Tetragonal CdSn8 from first principles

CdSn8 was built from AuIn8 (I4/mmm) by replacing Au by Cd, then replacing In by Sn.

Method
GPAW relaxed the cell in PBEsol, with GPAW's PBE PAW data sets, plane waves to 550 eV, Gaussian smearing of 0.1 eV. A copy was also relaxed with the machine-learned potential SevenNet-0 and r2SCAN (VASP).

Computing times, on virtual CPUs of a shared AMD EPYC server
Method | k-points | One run
PBEsol (GPAW) | 7×7×7 | 2.5 min on 6 CPUs
r2SCAN (VASP) | 7×7×7 | not given
SevenNet-0 | n/a | under 1 s on 1 CPU
One run is the wall time to compute the 9-atom cell from scratch, at fixed geometry with those k-points, plus any analysis of its bands, orbitals and charges, which differs between methods.

The density of states is a broadened average over interpolated bands, and can be 20% or more from the value at the Fermi level itself.

Properties
Property | PBEsol | SevenNet-0 | r2SCAN
Formation energy (eV/atom) | 0.019 | 0.033 | 0.223
Volume per atom (Å³) | 25.81 | 27.59 | 26.79
Density of states within 0.4 eV of E_F (states/eV per atom) | 0.51 | n/a | 0.50

It has no band gap in PBEsol, and the states at the Fermi level are mainly Sn p.

Stability
At 0 K, SevenNet-0 finds a vibration that is very soft or unstable.

Structure
Tetragonal, I4/mmm (No. 139), with a = 10.377 Å, c = 4.315 Å
Sn 8h (0.3360, 0.3360, 0), 8i (0, 0.3315, 0)
Cd 2a (0, 0, 0)